Relaxed structures: SnPtSe4

One point defect at a time was put into SnPtSe4: Se vacancy (next to 3 Sn); Sn-on-Se antisite (next to 3 Sn); Sn-on-Se antisite (next to 3 Pt). The perfect cell has 24 atoms. Its lattice was held, and the atoms relaxed.

A neutral Se vacancy (next to 3 Sn) in SnPtSe4 (P-3m1), 24-atom cell, relaxed in r2SCAN+D3(BJ) (VASP):
23
Lattice="7.5376 0 0 -3.7688 6.5277 0 0 0 11.5788" pbc="T T T"
Pt 1.822 3.225 0.019
Pt -0.063 6.49 0.019
Pt 3.709 6.492 0.028
Pt 5.59 3.226 0.067
Se -0.043 2.128 1.325
Se 3.677 2.121 1.305
Se -1.945 5.424 1.325
Se 1.823 5.403 1.295
Se 5.39 1.087 4.145
Se 3.638 4.122 4.145
Se 0.031 4.368 4.216
Sn 0.278 0.159 5.248
Sn -1.87 3.27 5.754
Sn 1.92 3.464 6.008
Sn 0.192 6.456 6.008
Se 0.057 2.212 7.321
Se -1.824 5.468 7.321
Se 2.261 5.655 7.347
Se 3.786 2.184 7.432
Se 1.82 1.049 10.32
Se 5.596 1.07 10.344
Se -0.076 4.306 10.33
Se 3.726 4.309 10.344

A neutral Se vacancy (next to 3 Sn) in SnPtSe4 (P-3m1), 24-atom cell, relaxed in PBE+D3(BJ) (VASP) (doubtful: it relaxed to a cell whose proportions differ from the given one's by over 8%):
23
Lattice="7.6243 0 0 -3.8121 6.6028 0 0 0 10.7424" pbc="T T T"
Pt 1.855 3.271 0
Pt -0.051 6.571 0
Pt 3.767 6.575 0.016
Pt 5.67 3.272 0.074
Se 3.722 2.147 1.277
Se -0.024 2.158 1.308
Se -1.954 5.501 1.308
Se 1.856 5.472 1.257
Se 5.514 1.102 3.713
Se 3.713 4.222 3.713
Se 0.005 4.403 3.77
Sn 0.299 0.171 4.87
Sn 5.715 3.298 5.355
Sn 1.914 3.469 5.551
Sn 0.15 6.524 5.551
Se 0.025 2.207 6.939
Se -1.886 5.518 6.939
Se 2.225 5.685 6.918
Se 3.801 2.193 7.012
Se 1.853 1.068 9.491
Se 5.677 1.101 9.518
Se -0.069 4.36 9.501
Se 3.794 4.363 9.518

A neutral Sn-on-Se antisite (next to 3 Sn) in SnPtSe4 (P-3m1), 24-atom cell, relaxed in r2SCAN+D3(BJ) (VASP):
{"group": "P3m1", "cell": {"a": 7.538, "c": 11.579}, "sites": [["Pt", "1c", "2/3", "1/3", 0.0032], ["Pt", "3d", 0.1667, 0.3335, 0.0029], ["Se", "1a", 0, 0, 0.8911], ["Se", "1b", "1/3", "2/3", 0.1135], ["Se", "1b", "1/3", "2/3", 0.6369], ["Se", "3d", 0.0011, 0.5005, 0.8927], ["Se", "3d", 0.3306, 0.1653, 0.114], ["Se", "3d", 0.3426, 0.1713, 0.6426], ["Se", "3d", 0.5007, 0.0015, 0.359], ["Sn", "1a", 0, 0, 0.3094], ["Sn", "1c", "2/3", "1/3", 0.4966], ["Sn", "3d", 0.1651, 0.3302, 0.5052]]}

A neutral Sn-on-Se antisite (next to 3 Pt) in SnPtSe4 (P-3m1), 24-atom cell, relaxed in r2SCAN+D3(BJ) (VASP):
{"group": "P3m1", "cell": {"a": 7.538, "c": 11.579}, "sites": [["Pt", "1b", "1/3", "2/3", 0.0094], ["Pt", "3d", 0.343, 0.1715, 0.0088], ["Se", "1a", 0, 0, 0.6318], ["Se", "1c", "2/3", "1/3", 0.3564], ["Se", "1c", "2/3", "1/3", 0.8716], ["Se", "3d", 0.0028, 0.5014, 0.6307], ["Se", "3d", 0.163, 0.326, 0.3515], ["Se", "3d", 0.1645, 0.329, 0.9019], ["Se", "3d", 0.5016, 0.0033, 0.1167], ["Sn", "1a", 0, 0, 0.1289], ["Sn", "1b", "1/3", "2/3", 0.4903], ["Sn", "3d", 0.3334, 0.1667, 0.4942]]}

A neutral Sn-on-Se antisite (next to 3 Pt) in SnPtSe4 (P-3m1), 24-atom cell, relaxed in PBE+D3(BJ) (VASP) (doubtful: it relaxed to a cell whose proportions differ from the given one's by over 8%):
{"group": "P3m1", "cell": {"a": 7.624, "c": 10.742}, "sites": [["Pt", "1b", "1/3", "2/3", 0.0027], ["Pt", "3d", 0.3408, 0.1704, 0.0014], ["Se", "1a", 0, 0, 0.6486], ["Se", "1c", "2/3", "1/3", 0.3498], ["Se", "1c", "2/3", "1/3", 0.8585], ["Se", "3d", 0.0011, 0.5006, 0.6495], ["Se", "3d", 0.1628, 0.3257, 0.3441], ["Se", "3d", 0.1646, 0.3291, 0.8892], ["Se", "3d", 0.5018, 0.0036, 0.1168], ["Sn", "1a", 0, 0, 0.1398], ["Sn", "1b", "1/3", "2/3", 0.4988], ["Sn", "3d", 0.3338, 0.1669, 0.4996]]}
